In4HfSn2O12 (P1)

In4HfSn2O12 was built from In4Sn3O12 (P1) by replacing 33.3% of the Sn by Hf in an ordered pattern.

Structure relaxed by r2SCAN in the program VASP. Also run on that structure: the hybrid HSE06 (VASP). Relaxed separately: PBEsol (VASP).

Computing times, on virtual CPUs of a shared Intel Xeon server
Method | k-points | One run
r2SCAN (VASP) | 4×4×4 | 2.9 min on 8 CPUs
PBEsol (VASP) | 4×4×4 | 3.4 min on 4 CPUs
r2SCAN+rVV10 (VASP) | 4×4×4 | 10 min on 2 CPUs
MVS (VASP) | 4×4×4 | 7.9 min on 2 CPUs
HSE06 (VASP) | 2×2×2 | 10 min on 8 CPUs
DSH (VASP) | 2×2×2 | 8.8 min on 12 CPUs
One run is the wall time to compute the 19-atom cell from scratch, at fixed geometry with those k-points, plus any analysis of its bands, orbitals and charges, which differs between methods. One run of DSH (VASP) leaves out the run for its permittivity.

Optical values are for the mean permittivity over polarisations, from direct transitions, broadened by 0.1 eV or more, and lack excitons, local fields and phonons. They have a k-mesh of their own (6×6×6), which can leave them a few per cent off. For HSE06 they come from the transitions of r2SCAN, all moved by the difference between the direct gaps, which can jump by a few tenths of an eV where that gap changes its k-point or its bands. The onset of absorption is not the band gap. In tests on known crystals, it was typically 23% too low in PBEsol and 8% too low in r2SCAN, but 9% too high with the hybrid HSE06.

Method | Band gap (eV) | Formation energy (eV/atom) | Volume per atom (Å³) | Onset of strong absorption (10 per μm), in eV
r2SCAN | 2.37 | −2.172 | 12.20 | 3.99
HSE06 | 3.33 | n/a | n/a | 4.64
PBEsol | 1.68 | −1.996 | 12.19 | 3.38

In r2SCAN the gap is indirect; the valence edge is mainly O p; the conduction edge is mainly In s and O s.

At 0 K, the machine-learned potential MACE-MPA-0 finds no imaginary vibration at the zone centre. Its r2SCAN energy of mixing from In4Sn3O12 and In4Hf3O12 in the P1 structure is −7 meV/atom.

The crystal is triclinic (P1). Its primitive cell in POSCAR format:
In4HfSn2O12
1.0
6.2377 0.0014 0.0152
-1.0662 6.1867 0.0473
-1.0349 -1.1888 5.9964
O In Hf Sn
12 4 1 2
Direct
0.0763 0.5923 0.9088
0.2169 0.2548 0.2939
0.2993 0.7496 0.5482
0.337 0.0072 0.9281
0.4573 0.3767 0.7471
0.4773 0.6239 0.1724
0.5756 0.1015 0.4623
0.7134 0.7804 0.8061
0.8097 0.273 0.0309
0.8108 0.4982 0.4474
0.9919 0.1349 0.687
0.989 0.8669 0.2959
0.9991 0.9993 0.0031
0.0887 0.5436 0.2556
0.5302 0.287 0.1787
0.7061 0.8146 0.4626
0.2586 0.0737 0.5591
0.3968 0.686 0.8592
0.7936 0.3715 0.725